Relaxed structures: NbCo2Zn

Biaxial strain was applied to NbCo2Zn in the (001) plane. Positive strain is tensile. The atoms and the rest of the lattice relaxed, so that the only stress is the imposed one.

NbCo2Zn (Fm-3m), spin-polarized, relaxed in LDA (VASP) (doubtful):
{"group": "Fm-3m", "cell": {"a": 5.783}, "sites": [["Co", "8c", 0.25, 0.25, 0.25], ["Nb", "4a", 0, 0, 0], ["Zn", "4b", 0, 0, 0.5]]}

NbCo2Zn (Fm-3m), spin-polarized, relaxed in N12 (VASP):
{"group": "Fm-3m", "cell": {"a": 5.849}, "sites": [["Co", "8c", 0.25, 0.25, 0.25], ["Nb", "4a", 0, 0, 0], ["Zn", "4b", 0, 0, 0.5]]}

NbCo2Zn (Fm-3m), spin-polarized, relaxed in HSE06 (our DFT code) (doubtful):
{"group": "Fm-3m", "cell": {"a": 6.062}, "sites": [["Co", "8c", 0.25, 0.25, 0.25], ["Nb", "4a", 0, 0, 0], ["Zn", "4b", 0, 0, 0.5]]}

NbCo2Zn (Fm-3m), -1.2% biaxial strain in the (001) plane, spin-polarized, relaxed in r2SCAN (our DFT code):
{"group": "I4/mmm", "cell": {"a": 4.111, "c": 5.976}, "sites": [["Co", "4d", 0, 0.5, 0.25], ["Nb", "2a", 0, 0, 0], ["Zn", "2b", 0, 0, 0.5]]}

NbCo2Zn (Fm-3m), -1.2% biaxial strain in the (001) plane, spin-polarized, relaxed in PBEsol (our DFT code):
{"group": "I4/mmm", "cell": {"a": 4.081, "c": 5.955}, "sites": [["Co", "4d", 0, 0.5, 0.25], ["Nb", "2a", 0, 0, 0], ["Zn", "2b", 0, 0, 0.5]]}

NbCo2Zn (Fm-3m), -1.2% biaxial strain in the (001) plane, spin-polarized, relaxed in LDA (VASP) (doubtful):
{"group": "I4/mmm", "cell": {"a": 4.04, "c": 5.961}, "sites": [["Co", "4d", 0, 0.5, 0.25], ["Nb", "2a", 0, 0, 0], ["Zn", "2b", 0, 0, 0.5]]}

NbCo2Zn (Fm-3m), -1.2% biaxial strain in the (001) plane, spin-polarized, relaxed in HSE06 (our DFT code) (doubtful):
{"group": "I4/mmm", "cell": {"a": 4.235, "c": 6.144}, "sites": [["Co", "4d", 0, 0.5, 0.25], ["Nb", "2a", 0, 0, 0], ["Zn", "2b", 0, 0, 0.5]]}

NbCo2Zn (Fm-3m), +1.2% biaxial strain in the (001) plane, spin-polarized, relaxed in r2SCAN (our DFT code):
{"group": "I4/mmm", "cell": {"a": 4.211, "c": 5.801}, "sites": [["Co", "4d", 0, 0.5, 0.25], ["Nb", "2a", 0, 0, 0], ["Zn", "2b", 0, 0, 0.5]]}

NbCo2Zn (Fm-3m), +1.2% biaxial strain in the (001) plane, spin-polarized, relaxed in PBEsol (our DFT code):
{"group": "I4/mmm", "cell": {"a": 4.18, "c": 5.732}, "sites": [["Co", "4d", 0, 0.5, 0.25], ["Nb", "2a", 0, 0, 0], ["Zn", "2b", 0, 0, 0.5]]}

NbCo2Zn (Fm-3m), +1.2% biaxial strain in the (001) plane, spin-polarized, relaxed in LDA (VASP) (doubtful):
{"group": "I4/mmm", "cell": {"a": 4.138, "c": 5.654}, "sites": [["Co", "4d", 0, 0.5, 0.25], ["Nb", "2a", 0, 0, 0], ["Zn", "2b", 0, 0, 0.5]]}

NbCo2Zn (Fm-3m), +1.2% biaxial strain in the (001) plane, spin-polarized, relaxed in HSE06 (our DFT code) (doubtful):
{"group": "I4/mmm", "cell": {"a": 4.338, "c": 5.987}, "sites": [["Co", "4d", 0, 0.5, 0.25], ["Nb", "2a", 0, 0, 0], ["Zn", "2b", 0, 0, 0.5]]}

NbCo2Zn (Fm-3m), +2.4% biaxial strain in the (001) plane, spin-polarized, relaxed in r2SCAN (our DFT code):
{"group": "I4/mmm", "cell": {"a": 4.261, "c": 5.712}, "sites": [["Co", "4d", 0, 0.5, 0.25], ["Nb", "2a", 0, 0, 0], ["Zn", "2b", 0, 0, 0.5]]}

NbCo2Zn (Fm-3m), +2.4% biaxial strain in the (001) plane, spin-polarized, relaxed in PBEsol (our DFT code):
{"group": "I4/mmm", "cell": {"a": 4.23, "c": 5.631}, "sites": [["Co", "4d", 0, 0.5, 0.25], ["Nb", "2a", 0, 0, 0], ["Zn", "2b", 0, 0, 0.5]]}

NbCo2Zn (Fm-3m), +2.4% biaxial strain in the (001) plane, spin-polarized, relaxed in LDA (VASP) (doubtful):
{"group": "I4/mmm", "cell": {"a": 4.187, "c": 5.566}, "sites": [["Co", "4d", 0, 0.5, 0.25], ["Nb", "2a", 0, 0, 0], ["Zn", "2b", 0, 0, 0.5]]}

NbCo2Zn (Fm-3m), +2.4% biaxial strain in the (001) plane, spin-polarized, relaxed in N12 (VASP):
{"group": "I4/mmm", "cell": {"a": 4.235, "c": 5.654}, "sites": [["Co", "4d", 0, 0.5, 0.25], ["Nb", "2a", 0, 0, 0], ["Zn", "2b", 0, 0, 0.5]]}

NbCo2Zn (Fm-3m), +2.4% biaxial strain in the (001) plane, spin-polarized, relaxed in HSE06 (our DFT code) (doubtful):
{"group": "I4/mmm", "cell": {"a": 4.389, "c": 5.922}, "sites": [["Co", "4d", 0, 0.5, 0.25], ["Nb", "2a", 0, 0, 0], ["Zn", "2b", 0, 0, 0.5]]}

NbCo2Zn (Fm-3m), +2.4% biaxial strain in the (001) plane, other dimensions held, spin-polarized, relaxed in r2SCAN (our DFT code):
{"group": "I4/mmm", "cell": {"a": 4.261, "c": 5.885}, "sites": [["Co", "4d", 0, 0.5, 0.25], ["Nb", "2a", 0, 0, 0], ["Zn", "2b", 0, 0, 0.5]]}

NbCo2Zn (Fm-3m), +2.4% biaxial strain in the (001) plane, other dimensions held, spin-polarized, relaxed in PBEsol (our DFT code):
{"group": "I4/mmm", "cell": {"a": 4.23, "c": 5.842}, "sites": [["Co", "4d", 0, 0.5, 0.25], ["Nb", "2a", 0, 0, 0], ["Zn", "2b", 0, 0, 0.5]]}

NbCo2Zn (Fm-3m), +2.4% biaxial strain in the (001) plane, other dimensions held, spin-polarized, relaxed in LDA (VASP) (doubtful):
{"group": "I4/mmm", "cell": {"a": 4.187, "c": 5.783}, "sites": [["Co", "4d", 0, 0.5, 0.25], ["Nb", "2a", 0, 0, 0], ["Zn", "2b", 0, 0, 0.5]]}

NbCo2Zn (Fm-3m), +2.4% biaxial strain in the (001) plane, other dimensions held, spin-polarized, relaxed in HSE06 (our DFT code) (doubtful):
{"group": "I4/mmm", "cell": {"a": 4.389, "c": 6.062}, "sites": [["Co", "4d", 0, 0.5, 0.25], ["Nb", "2a", 0, 0, 0], ["Zn", "2b", 0, 0, 0.5]]}
